Relaxed structures: Cd3ZnS3Te

In Cd3ZnS3Te, one Zn atom in 4 was replaced by Mn, Ga or Au. All runs used one cell of 32 atoms, in which the atoms and the lattice relaxed.

Mn substituting for Zn in Cd3ZnS3Te (P3m1), 1 in 4, spin-polarized, relaxed in r2SCAN:
{"group": "P3m1", "cell": {"a": 8.384, "c": 13.808}, "sites": [["Cd", "1a", 0, 0, 0.4839], ["Cd", "1c", "2/3", "1/3", 0.2353], ["Cd", "1c", "2/3", "1/3", 0.7827], ["Cd", "3d", 0.1664, 0.3328, 0.2372], ["Cd", "3d", 0.1688, 0.3376, 0.7795], ["Cd", "3d", 0.5002, 0.0004, 0.4806], ["Mn", "1a", 0, 0, 0.0031], ["S", "1a", 0, 0, 0.1781], ["S", "1c", "2/3", "1/3", 0.4198], ["S", "1c", "2/3", "1/3", 0.9652], ["S", "3d", 0.0006, 0.5003, 0.1777], ["S", "3d", 0.1663, 0.3325, 0.4215], ["S", "3d", 0.1708, 0.3416, 0.9627], ["Te", "1a", 0, 0, 0.6887], ["Te", "3d", 0.5013, 0.0025, 0.6848], ["Zn", "3d", 0.003, 0.5015, 0.0089]]}

Mn substituting for Zn in Cd3ZnS3Te (P3m1), 1 in 4, spin-polarized, relaxed in PBEsol:
{"group": "P3m1", "cell": {"a": 8.292, "c": 13.701}, "sites": [["Cd", "1a", 0, 0, 0.4832], ["Cd", "1c", "2/3", "1/3", 0.2363], ["Cd", "1c", "2/3", "1/3", 0.7828], ["Cd", "3d", 0.1661, 0.3323, 0.2371], ["Cd", "3d", 0.1682, 0.3364, 0.781], ["Cd", "3d", 0.5, 0, 0.4807], ["Mn", "1a", 0, 0, 0.0022], ["S", "1a", 0, 0, 0.1755], ["S", "1c", "2/3", "1/3", 0.4205], ["S", "1c", "2/3", "1/3", 0.9648], ["S", "3d", 0.0004, 0.5002, 0.1777], ["S", "3d", 0.1663, 0.3325, 0.4213], ["S", "3d", 0.1694, 0.3388, 0.9634], ["Te", "1a", 0, 0, 0.6876], ["Te", "3d", 0.5008, 0.0017, 0.6848], ["Zn", "3d", 0.0017, 0.5009, 0.0083]]}

Ga substituting for Zn in Cd3ZnS3Te (P3m1), 1 in 4, spin-polarized, relaxed in r2SCAN:
{"group": "P3m1", "cell": {"a": 8.429, "c": 13.731}, "sites": [["Cd", "1a", 0, 0, 0.4855], ["Cd", "1c", "2/3", "1/3", 0.2366], ["Cd", "1c", "2/3", "1/3", 0.7824], ["Cd", "3d", 0.0005, 0.5003, 0.4796], ["Cd", "3d", 0.1665, 0.3331, 0.2359], ["Cd", "3d", 0.1694, 0.3389, 0.7793], ["Ga", "1a", 0, 0, 0.9979], ["S", "1a", 0, 0, 0.1733], ["S", "1c", "2/3", "1/3", 0.4216], ["S", "1c", "2/3", "1/3", 0.9662], ["S", "3d", 0.1656, 0.3312, 0.4212], ["S", "3d", 0.1756, 0.3512, 0.9637], ["S", "3d", 0.5003, 0.0005, 0.1795], ["Te", "1a", 0, 0, 0.691], ["Te", "3d", 0.5013, 0.0027, 0.685], ["Zn", "3d", 0.0031, 0.5016, 0.0097]]}

Ga substituting for Zn in Cd3ZnS3Te (P3m1), 1 in 4, spin-polarized, relaxed in PBEsol:
{"group": "P3m1", "cell": {"a": 8.343, "c": 13.641}, "sites": [["Cd", "1a", 0, 0, 0.4848], ["Cd", "1c", "2/3", "1/3", 0.2373], ["Cd", "1c", "2/3", "1/3", 0.7824], ["Cd", "3d", 0.0005, 0.5003, 0.4799], ["Cd", "3d", 0.1668, 0.3337, 0.2366], ["Cd", "3d", 0.1691, 0.3382, 0.7792], ["Ga", "1a", 0, 0, 0.9988], ["S", "1a", 0, 0, 0.175], ["S", "1c", "2/3", "1/3", 0.4219], ["S", "1c", "2/3", "1/3", 0.9657], ["S", "3d", 0.1658, 0.3316, 0.4215], ["S", "3d", 0.1735, 0.3471, 0.9633], ["S", "3d", 0.5003, 0.0005, 0.1791], ["Te", "1a", 0, 0, 0.6899], ["Te", "3d", 0.5013, 0.0027, 0.6848], ["Zn", "3d", 0.0014, 0.5007, 0.0089]]}

Au substituting for Zn in Cd3ZnS3Te (P3m1), 1 in 4, spin-polarized, relaxed in r2SCAN:
32
Lattice="8.4063 -0.0544 -0.0092 -4.2505 7.2187 0.0087 -0.0156 0.0081 13.9123" pbc="T T T"
Zn 4.107 2.25 0.172
Zn 2.162 5.914 0.22
Zn -2.073 6.128 0.184
S -0.003 2.378 2.447
S 4.215 2.319 2.503
S -2.093 5.992 2.512
S 2.089 5.952 2.536
Cd 4.206 4.741 3.242
Cd 2.036 1.213 3.26
Cd 6.371 1.181 3.281
Cd -0.02 4.709 3.291
S 4.182 4.761 5.833
S 2.097 1.183 5.859
S 6.297 1.151 5.872
S -0.026 4.798 5.882
Cd 0.002 2.382 6.65
Cd 4.201 2.355 6.632
Cd -2.125 5.994 6.642
Cd 2.094 5.956 6.648
Te 0.072 2.339 9.534
Te 4.216 2.371 9.513
Te 2.105 5.944 9.523
Te -2.144 5.966 9.523
Cd 6.313 1.169 10.896
Cd -0.036 4.779 10.904
Cd 2.178 1.136 10.979
Cd 4.172 4.759 10.989
S 6.057 1.015 13.369
S 2.139 1.156 13.418
S -0.03 5.059 13.378
S 4.167 4.762 13.471
Au -0.876 2.882 13.571

Au substituting for Zn in Cd3ZnS3Te (P3m1), 1 in 4, spin-polarized, relaxed in PBEsol:
32
Lattice="8.293 -0.0529 -0.0148 -4.1923 7.1515 0.0117 -0.0247 0.0082 13.8007" pbc="T T T"
Zn 4.053 2.239 0.157
Zn 2.125 5.86 0.207
Zn -2.062 6.058 0.169
S -0.016 2.367 2.375
S 4.152 2.302 2.479
S -2.068 5.943 2.491
S 2.058 5.902 2.514
Cd 1.996 1.206 3.229
Cd 4.148 4.698 3.224
Cd 6.282 1.172 3.257
Cd -0.023 4.665 3.272
S 6.21 1.139 5.817
S 2.055 1.174 5.8
S -0.03 4.746 5.831
S 4.122 4.714 5.785
Cd 4.137 2.331 6.581
Cd -0.005 2.362 6.627
Cd -2.099 5.945 6.594
Cd 2.062 5.902 6.601
Te 4.151 2.357 9.426
Te -2.123 5.916 9.439
Te 2.072 5.905 9.439
Te 0.078 2.321 9.464
Cd 6.225 1.168 10.811
Cd -0.041 4.739 10.815
Cd 2.156 1.114 10.899
Cd 4.106 4.717 10.896
S 5.972 1.002 13.258
S 2.066 1.159 13.317
S -0.038 5.001 13.267
S 4.114 4.71 13.358
Au -0.807 2.813 13.511
